Relaxed structures: PdS

The amount of Na in PdS was varied, by putting it in place of one Pd atom (site 1 of 3) in cells of 32 and 16 atoms. In each cell the atoms and the lattice relaxed.

PdS (P42/m), relaxed in r2SCAN+D3(BJ):
{"group": "P4_2/m", "cell": {"a": 6.438, "c": 6.604}, "sites": [["Pd", "2c", 0, 0.5, 0], ["Pd", "2e", 0, 0, 0.25], ["Pd", "4j", 0.2576, 0.5312, 0.5], ["S", "8k", 0.1935, 0.3075, 0.229]]}

Na substituting for Pd (site 1 of 3) in PdS (P42/m), 6.25% Na, spin-polarized, relaxed in r2SCAN:
{"group": "C2/m", "cell": {"a": 12.933, "b": 13.25, "c": 9.032, "beta": 133.36}, "sites": [["Na", "2d", 0, 0.5, 0.5], ["Pd", "2c", 0, 0, 0.5], ["Pd", "4g", 0, 0.2514, 0], ["Pd", "4i", 0.133, 0, 0.2499], ["Pd", "4i", 0.1435, 0.5, 0.2604], ["Pd", "8j", 0.1127, 0.2495, 0.4686], ["Pd", "8j", 0.2471, 0.1273, 0.9955], ["S", "8j", 0.0024, 0.3665, 0.804], ["S", "8j", 0.0041, 0.1375, 0.8066], ["S", "8j", 0.1926, 0.1126, 0.6882], ["S", "8j", 0.2196, 0.3764, 0.7147]]}

Na substituting for Pd (site 1 of 3) in PdS (P42/m), 6.25% Na, spin-polarized, relaxed in PBEsol:
{"group": "C2/m", "cell": {"a": 12.798, "b": 13.122, "c": 8.942, "beta": 133.35}, "sites": [["Na", "2d", 0, 0.5, 0.5], ["Pd", "2c", 0, 0, 0.5], ["Pd", "4g", 0, 0.2514, 0], ["Pd", "4i", 0.1318, 0, 0.2508], ["Pd", "4i", 0.1423, 0.5, 0.2613], ["Pd", "8j", 0.1136, 0.2497, 0.4708], ["Pd", "8j", 0.2478, 0.1274, 0.9956], ["S", "8j", 0.0024, 0.3659, 0.8033], ["S", "8j", 0.0042, 0.1378, 0.805], ["S", "8j", 0.1936, 0.1121, 0.6889], ["S", "8j", 0.2229, 0.3759, 0.7179]]}

Na substituting for Pd (site 1 of 3) in PdS (P42/m), 6.25% Na, spin-polarized, relaxed in r2SCAN+D3(BJ):
{"group": "C2/m", "cell": {"a": 12.856, "b": 13.182, "c": 8.975, "beta": 133.31}, "sites": [["Na", "2d", 0, 0.5, 0.5], ["Pd", "2c", 0, 0, 0.5], ["Pd", "4g", 0, 0.2515, 0], ["Pd", "4i", 0.1332, 0, 0.2508], ["Pd", "4i", 0.1433, 0.5, 0.2612], ["Pd", "8j", 0.1125, 0.2496, 0.4687], ["Pd", "8j", 0.2474, 0.127, 0.9957], ["S", "8j", 0.0027, 0.3668, 0.8037], ["S", "8j", 0.0043, 0.1373, 0.8065], ["S", "8j", 0.1931, 0.1128, 0.6883], ["S", "8j", 0.2195, 0.3765, 0.7143]]}

Na substituting for Pd (site 1 of 3) in PdS (P42/m), 12.5% Na, spin-polarized, relaxed in r2SCAN:
{"group": "P2/m", "cell": {"a": 6.483, "b": 6.629, "c": 6.64, "beta": 95.35}, "sites": [["Na", "1c", 0, 0, 0.5], ["Pd", "1e", 0.5, 0.5, 0], ["Pd", "2i", 0, 0.2575, 0], ["Pd", "2m", 0.4944, 0, 0.2496], ["Pd", "2n", 0.26, 0.5, 0.5275], ["S", "4o", 0.2336, 0.2412, 0.2892], ["S", "4o", 0.2863, 0.271, 0.8035]]}

Na substituting for Pd (site 1 of 3) in PdS (P42/m), 12.5% Na, spin-polarized, relaxed in PBEsol:
{"group": "P2/m", "cell": {"a": 6.428, "b": 6.562, "c": 6.573, "beta": 95.34}, "sites": [["Na", "1c", 0, 0, 0.5], ["Pd", "1e", 0.5, 0.5, 0], ["Pd", "2i", 0, 0.2583, 0], ["Pd", "2m", 0.498, 0, 0.2482], ["Pd", "2n", 0.261, 0.5, 0.5254], ["S", "4o", 0.2363, 0.2404, 0.2872], ["S", "4o", 0.2851, 0.2724, 0.8028]]}

Na substituting for Pd (site 1 of 3) in PdS (P42/m), 12.5% Na, spin-polarized, relaxed in r2SCAN+D3(BJ):
{"group": "P2/m", "cell": {"a": 6.442, "b": 6.594, "c": 6.607, "beta": 95.53}, "sites": [["Na", "1c", 0, 0, 0.5], ["Pd", "1e", 0.5, 0.5, 0], ["Pd", "2i", 0, 0.2561, 0], ["Pd", "2m", 0.4957, 0, 0.2513], ["Pd", "2n", 0.2586, 0.5, 0.528], ["S", "4o", 0.2342, 0.2411, 0.2899], ["S", "4o", 0.2852, 0.2703, 0.8033]]}
